FeCo3Pd (Imm2)

The starting structure is that of Co (Fm-3m), with 1/5 of the Co replaced by Pd and 1/5 of the Co replaced by Fe in one ordered arrangement.

We optimised the atoms and lattice with plane-wave PBEsol in our DFT code, keeping the symmetry. We then ran the hybrid HSE06 (our DFT code) on the result. For comparison we relaxed it with the machine-learned potential MACE-MPA-0.

Computing times, on virtual CPUs of a shared AMD EPYC server
Method | k-points | One run
PBEsol (our DFT code) | 13×13×13 | 4.1 min on 2 CPUs
r2SCAN (VASP) | 13×13×13 | not given
SCAN+rVV10 (VASP) | 13×13×13 | not given
HSE06 (our DFT code) | 11×11×11 | 2.1 min on 16 CPUs
HISS (our DFT code) | 11×11×11 | 2.2 min on 16 CPUs
MACE-MPA-0 | n/a | under 1 s on 1 CPU
PBEsol+DMFT (w2dynamics) | 14×14×14 | not given
One run is the wall time to compute the 5-atom cell from scratch, at fixed geometry with those k-points, plus any analysis of its bands, orbitals and charges, which differs between methods. DMFT's k-points and times are for primitive cells, which can have fewer atoms, and one run covers its bands and all the iterations of its loop.

HSE06 tends to make a metal's bands too wide and its moments too large, so a GGA is often nearer to measurement. The density of states is a broadened average over interpolated bands, and can be 20% or more from the value at the Fermi level itself. Bulk FeCo3Pd was computed with parallel spins. At its relaxed geometry under PBEsol, one antiparallel start ends about 20 meV per magnetic atom higher, and no other order was tried.

Formation energy (eV/atom): PBEsol gives 0.060, MACE-MPA-0 gives 0.051
Spin moment per atom (μB): PBEsol gives 1.58, HSE06 gives 1.83
Volume per atom (Å³): PBEsol gives 11.54, MACE-MPA-0 gives 12.22
Bulk modulus (GPa): MACE-MPA-0 gives 159
Density of states at E_F (states/eV per atom): PBEsol gives 0.96, HSE06 gives 0.34

It has no band gap in PBEsol, and the states at the Fermi level are mainly Co d. It has none in HSE06 or HISS either. r2SCAN in our DFT code has no result, as it relaxes the parent to another structure. Dynamical mean-field theory (PBEsol+DMFT in w2dynamics; U = 7.3 eV and J = 0.88 eV on Co d; U = 6.6 eV and J = 0.82 eV on Fe d; U = 5.1 eV and J = 0.7 eV on Pd d) describes the paramagnet at 600 K. Such results depend on U and J. The paramagnet is a bad metal, in which d electrons of Fe scatter too strongly to form quasiparticles, so it has no mass enhancement. It has unscreened d moments of up to 1.9 μB.

At 0 K, MACE-MPA-0 finds no imaginary vibration in a supercell of 80 atoms. In PBEsol it is unstable against its elements.

The crystal is orthorhombic (Imm2). Its primitive cell in fractional coordinates:
a, b, c = 2.575, 3.466, 6.818 Å; α, β, γ = 104.72°, 100.89°, 90°
Fe 0.7979 0.7979 0.5958
Co 0.3888 0.3888 0.7776
Co 0.2007 0.2007 0.4014
Co 0.6121 0.6121 0.2242
Pd 0.0005 0.0005 0.001